Relaxed structures: In4GaP5

Biaxial strain was applied to In4GaP5 in the (010) plane. Positive strain is tensile. Indices refer to the conventional cell of the ordered crystal (Cm). On the cubic axes of the simpler crystal in which Ga and In aren't told apart, (010) is of the type {110}. The atoms and the rest of the lattice relaxed, so that the only stress is the imposed one.

In4GaP5 (Cm), -3% biaxial strain in the (010) plane, relaxed in LDA (VASP):
{"group": "Cm", "cell": {"a": 13.062, "b": 4.154, "c": 9.656, "beta": 119.39}, "sites": [["Ga", "2a", 0.1016, 0.5, 0.4016], ["In", "2a", 0.005, 0, 0.0127], ["In", "2a", 0.1985, 0, 0.7924], ["In", "2a", 0.3066, 0.5, 0.2067], ["In", "2a", 0.3978, 0, 0.6006], ["P", "2a", 0.1028, 0.5, 0.1639], ["P", "2a", 0.1867, 0, 0.5274], ["P", "2a", 0.2953, 0.5, 0.9429], ["P", "2a", 0.4102, 0, 0.3516], ["P", "2a", 0.4955, 0.5, 0.7502]]}

In4GaP5 (Cm), -1.5% biaxial strain in the (010) plane, relaxed in LDA (VASP):
{"group": "Cm", "cell": {"a": 13.264, "b": 4.103, "c": 9.805, "beta": 119.39}, "sites": [["Ga", "2a", 0.1009, 0.5, 0.4003], ["In", "2a", 0.0036, 0, 0.0107], ["In", "2a", 0.1973, 0, 0.7913], ["In", "2a", 0.3052, 0.5, 0.2049], ["In", "2a", 0.397, 0, 0.5985], ["P", "2a", 0.1036, 0.5, 0.1653], ["P", "2a", 0.1882, 0, 0.5297], ["P", "2a", 0.2965, 0.5, 0.9448], ["P", "2a", 0.4111, 0, 0.3528], ["P", "2a", 0.4966, 0.5, 0.7517]]}

In4GaP5 (Cm), +1.5% biaxial strain in the (010) plane, relaxed in LDA (VASP):
{"group": "Cm", "cell": {"a": 13.668, "b": 4.018, "c": 10.104, "beta": 119.39}, "sites": [["Ga", "2a", 0.0997, 0.5, 0.3983], ["In", "2a", 0.0014, 0, 0.0074], ["In", "2a", 0.1956, 0, 0.7895], ["In", "2a", 0.3031, 0.5, 0.2023], ["In", "2a", 0.3958, 0, 0.5956], ["P", "2a", 0.1048, 0.5, 0.1672], ["P", "2a", 0.1903, 0, 0.5331], ["P", "2a", 0.2984, 0.5, 0.9478], ["P", "2a", 0.4125, 0, 0.3549], ["P", "2a", 0.4985, 0.5, 0.754]]}

In4GaP5 (Cm), +3% biaxial strain in the (010) plane, relaxed in LDA (VASP):
{"group": "Cm", "cell": {"a": 13.87, "b": 3.983, "c": 10.253, "beta": 119.39}, "sites": [["Ga", "2a", 0.0992, 0.5, 0.3976], ["In", "2a", 0.0006, 0, 0.0062], ["In", "2a", 0.1949, 0, 0.789], ["In", "2a", 0.3024, 0.5, 0.2013], ["In", "2a", 0.3954, 0, 0.5944], ["P", "2a", 0.1052, 0.5, 0.1679], ["P", "2a", 0.191, 0, 0.5343], ["P", "2a", 0.2991, 0.5, 0.9489], ["P", "2a", 0.413, 0, 0.3556], ["P", "2a", 0.4991, 0.5, 0.7548]]}

In4GaP5 (Cm), +3% biaxial strain in the (010) plane, other dimensions held, relaxed in LDA (VASP):
{"group": "Cm", "cell": {"a": 13.87, "b": 4.058, "c": 10.253, "beta": 119.39}, "sites": [["Ga", "2a", 0.0994, 0.5, 0.3979], ["In", "2a", 0.0012, 0, 0.007], ["In", "2a", 0.1957, 0, 0.79], ["In", "2a", 0.3031, 0.5, 0.2022], ["In", "2a", 0.396, 0, 0.5956], ["P", "2a", 0.1046, 0.5, 0.1669], ["P", "2a", 0.1906, 0, 0.5337], ["P", "2a", 0.2986, 0.5, 0.9481], ["P", "2a", 0.4123, 0, 0.3548], ["P", "2a", 0.4986, 0.5, 0.7538]]}
